Relaxed structures: NbN

Superlattices of NbN and HfN were built with (0001) interfaces. Each has n planes of Nb and then n of Hf, and n was varied. Each stands free: its atoms and lattice relaxed, so the two kinds of layer share one in-plane lattice. The two pure crystals are given unstrained, in the same structure.

NbN (P63/mmc), relaxed in rVV10 (VASP):
{"group": "P6_3/mmc", "cell": {"a": 3.022, "c": 5.679}, "sites": [["N", "2a", 0, 0, 0], ["Nb", "2c", "1/3", "2/3", 0.25]]}

HfNbN2 (P-6m2), 1 + 1 superlattice, relaxed in r2SCAN (our DFT code):
{"group": "P-6m2", "cell": {"a": 3.039, "c": 5.555}, "sites": [["Hf", "1a", 0, 0, 0], ["N", "2i", "2/3", "1/3", 0.2567], ["Nb", "1d", "1/3", "2/3", 0.5]]}

HfNbN2 (P-6m2), 1 + 1 superlattice, relaxed in PBEsol (our DFT code):
{"group": "P-6m2", "cell": {"a": 3.024, "c": 5.506}, "sites": [["Hf", "1a", 0, 0, 0], ["N", "2i", "2/3", "1/3", 0.2572], ["Nb", "1d", "1/3", "2/3", 0.5]]}

HfNbN2 (P-6m2), 1 + 1 superlattice, relaxed in rVV10 (VASP):
{"group": "P-6m2", "cell": {"a": 3.082, "c": 5.633}, "sites": [["Hf", "1a", 0, 0, 0], ["N", "2i", "2/3", "1/3", 0.254], ["Nb", "1d", "1/3", "2/3", 0.5]]}

HfNbN2 (P-3m1), 2 + 2 superlattice, relaxed in r2SCAN (our DFT code):
{"group": "P-3m1", "cell": {"a": 3.056, "c": 11.001}, "sites": [["Hf", "2d", "1/3", "2/3", 0.8779], ["N", "1a", 0, 0, 0], ["N", "1b", 0, 0, 0.5], ["N", "2c", 0, 0, 0.2522], ["Nb", "2d", "1/3", "2/3", 0.3744]]}

HfNbN2 (P-3m1), 2 + 2 superlattice, relaxed in PBEsol (our DFT code):
{"group": "P-3m1", "cell": {"a": 3.04, "c": 10.905}, "sites": [["Hf", "2d", "1/3", "2/3", 0.877], ["N", "1a", 0, 0, 0], ["N", "1b", 0, 0, 0.5], ["N", "2c", 0, 0, 0.2535], ["Nb", "2d", "1/3", "2/3", 0.3749]]}

HfNbN2 (P-3m1), 2 + 2 superlattice, relaxed in rVV10 (VASP):
{"group": "P-3m1", "cell": {"a": 3.098, "c": 11.153}, "sites": [["Hf", "2d", "1/3", "2/3", 0.8781], ["N", "1a", 0, 0, 0], ["N", "1b", 0, 0, 0.5], ["N", "2c", 0, 0, 0.2504], ["Nb", "2d", "1/3", "2/3", 0.374]]}

HfNbN2 (P-6m2), 3 + 3 superlattice, relaxed in r2SCAN (our DFT code):
{"group": "P-6m2", "cell": {"a": 3.054, "c": 16.524}, "sites": [["Hf", "1c", "1/3", "2/3", 0], ["Hf", "2g", 0, 0, 0.1657], ["N", "2i", "2/3", "1/3", 0.0827], ["N", "2i", "2/3", "1/3", 0.2519], ["N", "2i", "2/3", "1/3", 0.4166], ["Nb", "1b", 0, 0, 0.5], ["Nb", "2h", "1/3", "2/3", 0.3331]]}

HfNbN2 (P-6m2), 3 + 3 superlattice, relaxed in PBEsol (our DFT code):
{"group": "P-6m2", "cell": {"a": 3.039, "c": 16.367}, "sites": [["Hf", "1c", "1/3", "2/3", 0], ["Hf", "2g", 0, 0, 0.1665], ["N", "2i", "2/3", "1/3", 0.0833], ["N", "2i", "2/3", "1/3", 0.253], ["N", "2i", "2/3", "1/3", 0.417], ["Nb", "1b", 0, 0, 0.5], ["Nb", "2h", "1/3", "2/3", 0.3337]]}

HfNbN2 (P-6m2), 3 + 3 superlattice, relaxed in rVV10 (VASP):
{"group": "P-6m2", "cell": {"a": 3.096, "c": 16.75}, "sites": [["Hf", "1c", "1/3", "2/3", 0], ["Hf", "2g", 0, 0, 0.1652], ["N", "2i", "2/3", "1/3", 0.0824], ["N", "2i", "2/3", "1/3", 0.2503], ["N", "2i", "2/3", "1/3", 0.4162], ["Nb", "1b", 0, 0, 0.5], ["Nb", "2h", "1/3", "2/3", 0.3324]]}

HfN (P63/mmc), relaxed in rVV10 (VASP):
{"group": "P6_3/mmc", "cell": {"a": 3.172, "c": 5.494}, "sites": [["Hf", "2c", "1/3", "2/3", 0.25], ["N", "2a", 0, 0, 0]]}
